Relaxed structures: Ir3Co4

In Ir3Co4, a fraction x of the Ir atoms was replaced by Fe. Every composition used one cell of 14 atoms with 6 of these sites, and the atoms and the lattice relaxed.

FeIr2Co4 (Amm2), spin-polarized, relaxed in PBEsol:
{"group": "Amm2", "cell": {"a": 3.648, "b": 3.648, "c": 24.505}, "sites": [["Co", "2a", 0, 0, 0.1376], ["Co", "2a", 0, 0, 0.4278], ["Co", "2a", 0, 0, 0.5727], ["Co", "2a", 0, 0, 0.8633], ["Co", "2b", 0.5, 0, 0.073], ["Co", "2b", 0.5, 0, 0.3626], ["Co", "2b", 0.5, 0, 0.6381], ["Co", "2b", 0.5, 0, 0.9278], ["Fe", "2a", 0, 0, 0.0004], ["Fe", "2b", 0.5, 0, 0.2096], ["Ir", "2a", 0, 0, 0.2885], ["Ir", "2a", 0, 0, 0.7101], ["Ir", "2b", 0.5, 0, 0.5001], ["Ir", "2b", 0.5, 0, 0.7885]]}

Fe5IrCo8 (Amm2), spin-polarized, relaxed in PBEsol:
{"group": "Amm2", "cell": {"a": 3.518, "b": 3.52, "c": 24.773}, "sites": [["Co", "2a", 0, 0, 0.1388], ["Co", "2a", 0, 0, 0.427], ["Co", "2a", 0, 0, 0.5717], ["Co", "2a", 0, 0, 0.8608], ["Co", "2b", 0.5, 0, 0.0719], ["Co", "2b", 0.5, 0, 0.3606], ["Co", "2b", 0.5, 0, 0.6389], ["Co", "2b", 0.5, 0, 0.9271], ["Fe", "2a", 0, 0, 0.2896], ["Fe", "2a", 0, 0, 0.9996], ["Fe", "2b", 0.5, 0, 0.2113], ["Fe", "2b", 0.5, 0, 0.4996], ["Fe", "2b", 0.5, 0, 0.7895], ["Ir", "2a", 0, 0, 0.7136]]}

Fe3Co4 (Fmmm), spin-polarized, relaxed in r2SCAN:
{"group": "Fmmm", "cell": {"a": 3.533, "b": 3.538, "c": 25.236}, "sites": [["Co", "8i", 0, 0, 0.1386], ["Co", "8i", 0, 0, 0.4271], ["Fe", "4a", 0, 0, 0], ["Fe", "8i", 0, 0, 0.2887]]}

Fe3Co4 (Fmmm), spin-polarized, relaxed in PBEsol:
{"group": "Fmmm", "cell": {"a": 3.456, "b": 3.457, "c": 25.228}, "sites": [["Co", "8i", 0, 0, 0.1392], ["Co", "8i", 0, 0, 0.4272], ["Fe", "4a", 0, 0, 0], ["Fe", "8i", 0, 0, 0.288]]}
